Relaxed structures: Rb2KInBr4

A uniaxial stress strained Rb2KInBr4 along [001]. Positive strain is tensile. Indices refer to the conventional cell of the ordered crystal (P2/m). On the hexagonal axes of the simpler crystal in which In and K aren't told apart, [001] is of the type <10-10>. The atoms and the rest of the lattice relaxed, so that the only stress is the imposed one.

Rb2KInBr4 (P2/m), relaxed in WC (SIESTA):
{"group": "P2/m", "cell": {"a": 8.201, "b": 4.754, "c": 8.237, "beta": 109.47}, "sites": [["Br", "2m", 0.2628, 0, 0.7539], ["Br", "2n", 0.2622, 0.5, 0.2537], ["In", "1g", 0.5, 0, 0.5], ["K", "1e", 0.5, 0.5, 0], ["Rb", "1a", 0, 0, 0], ["Rb", "1f", 0, 0.5, 0.5]]}

Rb2KInBr4 (P2/m), -1% uniaxial strain along [001], relaxed in r2SCAN (our DFT code):
{"group": "P2/m", "cell": {"a": 8.236, "b": 4.808, "c": 8.318, "beta": 109.49}, "sites": [["Br", "2m", 0.2448, 0, 0.7382], ["Br", "2n", 0.2512, 0.5, 0.2602], ["In", "1g", 0.5, 0, 0.5], ["K", "1f", 0, 0.5, 0.5], ["Rb", "1a", 0, 0, 0], ["Rb", "1e", 0.5, 0.5, 0]]}

Rb2KInBr4 (P2/m), -1% uniaxial strain along [001], relaxed in PBEsol (our DFT code):
{"group": "P2/m", "cell": {"a": 8.117, "b": 4.745, "c": 8.216, "beta": 109.49}, "sites": [["Br", "2m", 0.2464, 0, 0.7378], ["Br", "2n", 0.2534, 0.5, 0.2616], ["In", "1g", 0.5, 0, 0.5], ["K", "1f", 0, 0.5, 0.5], ["Rb", "1a", 0, 0, 0], ["Rb", "1e", 0.5, 0.5, 0]]}

Rb2KInBr4 (P2/m), -1% uniaxial strain along [001], relaxed in WC (SIESTA):
{"group": "P2/m", "cell": {"a": 8.154, "b": 4.767, "c": 8.243, "beta": 109.53}, "sites": [["Br", "2m", 0.2463, 0, 0.7375], ["Br", "2n", 0.2536, 0.5, 0.262], ["In", "1g", 0.5, 0, 0.5], ["K", "1f", 0, 0.5, 0.5], ["Rb", "1a", 0, 0, 0], ["Rb", "1e", 0.5, 0.5, 0]]}

Rb2KInBr4 (P2/m), +1% uniaxial strain along [001], relaxed in r2SCAN (our DFT code):
{"group": "P2/m", "cell": {"a": 8.234, "b": 4.782, "c": 8.402, "beta": 109.42}, "sites": [["Br", "2m", 0.262, 0, 0.7556], ["Br", "2n", 0.2606, 0.5, 0.2514], ["In", "1g", 0.5, 0, 0.5], ["K", "1e", 0.5, 0.5, 0], ["Rb", "1a", 0, 0, 0], ["Rb", "1f", 0, 0.5, 0.5]]}

Rb2KInBr4 (P2/m), +1% uniaxial strain along [001], relaxed in PBEsol (our DFT code):
{"group": "P2/m", "cell": {"a": 8.133, "b": 4.72, "c": 8.281, "beta": 109.41}, "sites": [["Br", "2m", 0.2626, 0, 0.754], ["Br", "2n", 0.262, 0.5, 0.2536], ["In", "1g", 0.5, 0, 0.5], ["K", "1e", 0.5, 0.5, 0], ["Rb", "1a", 0, 0, 0], ["Rb", "1f", 0, 0.5, 0.5]]}

Rb2KInBr4 (P2/m), +1% uniaxial strain along [001], relaxed in WC (SIESTA):
{"group": "P2/m", "cell": {"a": 8.159, "b": 4.742, "c": 8.319, "beta": 109.44}, "sites": [["Br", "2m", 0.263, 0, 0.754], ["Br", "2n", 0.2624, 0.5, 0.2538], ["In", "1g", 0.5, 0, 0.5], ["K", "1e", 0.5, 0.5, 0], ["Rb", "1a", 0, 0, 0], ["Rb", "1f", 0, 0.5, 0.5]]}

Rb2KInBr4 (P2/m), +2% uniaxial strain along [001], relaxed in r2SCAN (our DFT code):
{"group": "P2/m", "cell": {"a": 8.192, "b": 4.772, "c": 8.485, "beta": 109.43}, "sites": [["Br", "2m", 0.2621, 0, 0.7558], ["Br", "2n", 0.2608, 0.5, 0.2516], ["In", "1g", 0.5, 0, 0.5], ["K", "1e", 0.5, 0.5, 0], ["Rb", "1a", 0, 0, 0], ["Rb", "1f", 0, 0.5, 0.5]]}

Rb2KInBr4 (P2/m), +2% uniaxial strain along [001], relaxed in PBEsol (our DFT code):
{"group": "P2/m", "cell": {"a": 8.091, "b": 4.709, "c": 8.363, "beta": 109.41}, "sites": [["Br", "2m", 0.2628, 0, 0.7542], ["Br", "2n", 0.2621, 0.5, 0.2537], ["In", "1g", 0.5, 0, 0.5], ["K", "1e", 0.5, 0.5, 0], ["Rb", "1a", 0, 0, 0], ["Rb", "1f", 0, 0.5, 0.5]]}

Rb2KInBr4 (P2/m), +2% uniaxial strain along [001], relaxed in WC (SIESTA):
{"group": "P2/m", "cell": {"a": 8.117, "b": 4.732, "c": 8.402, "beta": 109.45}, "sites": [["Br", "2m", 0.2633, 0, 0.7542], ["Br", "2n", 0.2626, 0.5, 0.2539], ["In", "1g", 0.5, 0, 0.5], ["K", "1e", 0.5, 0.5, 0], ["Rb", "1a", 0, 0, 0], ["Rb", "1f", 0, 0.5, 0.5]]}

Rb2KInBr4 (P2/m), +2% uniaxial strain along [001], other dimensions held, relaxed in r2SCAN (our DFT code):
{"group": "P2/m", "cell": {"a": 8.294, "b": 4.794, "c": 8.485, "beta": 109.8}, "sites": [["Br", "2m", 0.2618, 0, 0.7557], ["Br", "2n", 0.2607, 0.5, 0.2519], ["In", "1g", 0.5, 0, 0.5], ["K", "1e", 0.5, 0.5, 0], ["Rb", "1a", 0, 0, 0], ["Rb", "1f", 0, 0.5, 0.5]]}

Rb2KInBr4 (P2/m), +2% uniaxial strain along [001], other dimensions held, relaxed in PBEsol (our DFT code):
{"group": "P2/m", "cell": {"a": 8.193, "b": 4.732, "c": 8.363, "beta": 109.8}, "sites": [["Br", "2m", 0.2626, 0, 0.7539], ["Br", "2n", 0.262, 0.5, 0.2541], ["In", "1g", 0.5, 0, 0.5], ["K", "1e", 0.5, 0.5, 0], ["Rb", "1a", 0, 0, 0], ["Rb", "1f", 0, 0.5, 0.5]]}

Rb2KInBr4 (P2/m), +2% uniaxial strain along [001], other dimensions held, relaxed in WC (SIESTA):
{"group": "P2/m", "cell": {"a": 8.22, "b": 4.754, "c": 8.401, "beta": 109.82}, "sites": [["Br", "2m", 0.263, 0, 0.754], ["Br", "2n", 0.2625, 0.5, 0.2543], ["In", "1g", 0.5, 0, 0.5], ["K", "1e", 0.5, 0.5, 0], ["Rb", "1a", 0, 0, 0], ["Rb", "1f", 0, 0.5, 0.5]]}
